Relaxed structures: NbMoRuCo3

In NbMoRuCo3, every Nb atom was replaced by Ti or W. Each began in the structure of NbMoRuCo3, and the atoms and the lattice relaxed within its symmetry.

NbMoRuCo3 (R3m), spin-polarized, unstable to distortion according to a learned potential, relaxed in PBEsol (VASP):
{"group": "R3m", "cell": {"a": 4.692, "c": 11.95}, "sites": [["Co", "9b", 0, 0.5, 0.1235], ["Mo", "3a", 0, 0, 0.0087], ["Nb", "3a", 0, 0, 0.2469], ["Ru", "3a", 0, 0, 0.624]]}

WMoRuCo3 (R3m), spin-polarized, unstable to distortion according to a learned potential, relaxed in PBEsol (VASP):
{"group": "R3m", "cell": {"a": 4.655, "c": 11.884}, "sites": [["Co", "9b", 0.0001, 0.5, 0.1248], ["Mo", "3a", 0, 0, 0.0057], ["Ru", "3a", 0, 0, 0.625], ["W", "3a", 0, 0, 0.2449]]}
